Relaxed structures: ScGaAl2As4

In ScGaAl2As4, one As atom in 16 (next to 2 Al, 2 Ga and 2 Sc) was replaced by C or O. All runs used one cell of 32 atoms, in which the atoms and the lattice relaxed.

ScGaAl2As4 (I4/mmm), relaxed in PBEsol (VASP):
{"group": "I4/mmm", "cell": {"a": 5.345, "c": 10.651}, "sites": [["Al", "4d", 0, 0.5, 0.25], ["As", "4c", 0, 0.5, 0], ["As", "4e", 0, 0, 0.2577], ["Ga", "2b", 0, 0, 0.5], ["Sc", "2a", 0, 0, 0]]}

C substituting for As (next to 2 Al, 2 Ga and 2 Sc) in ScGaAl2As4 (I4/mmm), 1 in 16, relaxed in PBEsol (VASP):
{"group": "Fmmm", "cell": {"a": 10.477, "b": 10.633, "c": 21.363}, "sites": [["Al", "8i", 0, 0, 0.1173], ["Al", "8i", 0, 0, 0.4041], ["Al", "16j", 0.25, 0.25, 0.1258], ["As", "4a", 0, 0, 0], ["As", "8e", 0.25, 0.25, 0], ["As", "8f", 0.25, 0.25, 0.25], ["As", "8i", 0, 0, 0.2349], ["As", "16m", 0, 0.2472, 0.3809], ["As", "16n", 0.2392, 0, 0.372], ["C", "4b", 0, 0, 0.5], ["Ga", "8d", 0.25, 0, 0.25], ["Ga", "8h", 0, 0.2038, 0.5], ["Sc", "8c", 0, 0.25, 0.25], ["Sc", "8g", 0.226, 0, 0.5]]}

O substituting for As (next to 2 Al, 2 Ga and 2 Sc) in ScGaAl2As4 (I4/mmm), 1 in 16, relaxed in PBEsol (VASP):
{"group": "Fmmm", "cell": {"a": 10.528, "b": 10.73, "c": 21.275}, "sites": [["Al", "8i", 0, 0, 0.1203], ["Al", "8i", 0, 0, 0.4124], ["Al", "16j", 0.25, 0.25, 0.1263], ["As", "4a", 0, 0, 0], ["As", "8e", 0.25, 0.25, 0], ["As", "8f", 0.25, 0.25, 0.25], ["As", "8i", 0, 0, 0.2376], ["As", "16m", 0, 0.2287, 0.3806], ["As", "16n", 0.2471, 0, 0.374], ["Ga", "8d", 0.25, 0, 0.25], ["Ga", "8h", 0, 0.2334, 0], ["O", "4b", 0, 0, 0.5], ["Sc", "8c", 0, 0.25, 0.25], ["Sc", "8g", 0.2397, 0, 0.5]]}
